Relaxed structures: MoO3

In MoO3, every O atom was replaced by S or Se. Each began in the structure of MoO3, and the atoms and the lattice relaxed within its symmetry.

MoO3 (Cc), relaxed in PBEsol+U (VASP):
{"group": "Cc", "cell": {"a": 9.288, "b": 5.325, "c": 5.433, "beta": 125.77}, "sites": [["Mo", "4a", 0.0035, 0.2432, 0.0063], ["O", "4a", 0.054, 0.011, 0.3533], ["O", "4a", 0.271, 0.3125, 0.3143], ["O", "4a", 0.4912, 0.0075, 0.2768]]}

MoO3 (Cc), relaxed in r2SCAN (our DFT code):
{"group": "Cc", "cell": {"a": 9.247, "b": 5.312, "c": 5.478, "beta": 125.57}, "sites": [["Mo", "4a", 0.5, 0.2571, 0.4948], ["O", "4a", 0.0598, 0.0013, 0.851], ["O", "4a", 0.273, 0.3225, 0.3185], ["O", "4a", 0.4869, 0.002, 0.7864]]}

MoS3 (Imma), relaxed in PBEsol (our DFT code):
{"group": "Imma", "cell": {"a": 6.765, "b": 8.049, "c": 5.452}, "sites": [["Mo", "4a", 0, 0, 0], ["S", "4e", 0, 0.25, 0.2136], ["S", "8g", 0.25, 0.1161, 0.75]]}

MoS3 (Imma), relaxed in PBEsol+U (VASP):
{"group": "Imma", "cell": {"a": 6.837, "b": 8.013, "c": 5.512}, "sites": [["Mo", "4a", 0, 0, 0], ["S", "4e", 0, 0.25, 0.2216], ["S", "8g", 0.25, 0.1172, 0.75]]}

MoS3 (Imma), relaxed in HSE06 (our DFT code):
{"group": "Imma", "cell": {"a": 6.799, "b": 8.019, "c": 5.562}, "sites": [["Mo", "4a", 0, 0, 0], ["S", "4e", 0, 0.25, 0.7962], ["S", "8g", 0.25, 0.1178, 0.25]]}

MoS3 (Imma), relaxed in HISS (our DFT code):
{"group": "Imma", "cell": {"a": 6.828, "b": 7.92, "c": 5.548}, "sites": [["Mo", "4a", 0, 0, 0], ["S", "4e", 0, 0.25, 0.7874], ["S", "8g", 0.25, 0.119, 0.25]]}

MoSe3 (Imma), relaxed in PBEsol (our DFT code):
{"group": "Imma", "cell": {"a": 7.053, "b": 8.61, "c": 5.816}, "sites": [["Mo", "4a", 0, 0, 0], ["Se", "4e", 0, 0.25, 0.2135], ["Se", "8g", 0.25, 0.1059, 0.75]]}

MoSe3 (Imma), relaxed in PBEsol+U (VASP):
{"group": "Imma", "cell": {"a": 7.119, "b": 8.559, "c": 5.9}, "sites": [["Mo", "4a", 0, 0, 0], ["Se", "4e", 0, 0.25, 0.7785], ["Se", "8g", 0.25, 0.1069, 0.25]]}

MoSe3 (Imma), relaxed in HSE06 (our DFT code):
{"group": "Imma", "cell": {"a": 7.007, "b": 8.563, "c": 5.971}, "sites": [["Mo", "4a", 0, 0, 0], ["Se", "4e", 0, 0.25, 0.2072], ["Se", "8g", 0.25, 0.1071, 0.75]]}

MoSe3 (Imma), relaxed in HISS (our DFT code):
{"group": "Imma", "cell": {"a": 7.043, "b": 8.432, "c": 5.979}, "sites": [["Mo", "4a", 0, 0, 0], ["Se", "4e", 0, 0.25, 0.7843], ["Se", "8g", 0.25, 0.1085, 0.25]]}

MoSe3 (Imma), relaxed in LDA (CP2K):
{"group": "Imma", "cell": {"a": 7.043, "b": 8.581, "c": 5.768}, "sites": [["Mo", "4a", 0, 0, 0], ["Se", "4e", 0, 0.25, 0.2171], ["Se", "8g", 0.25, 0.1061, 0.75]]}
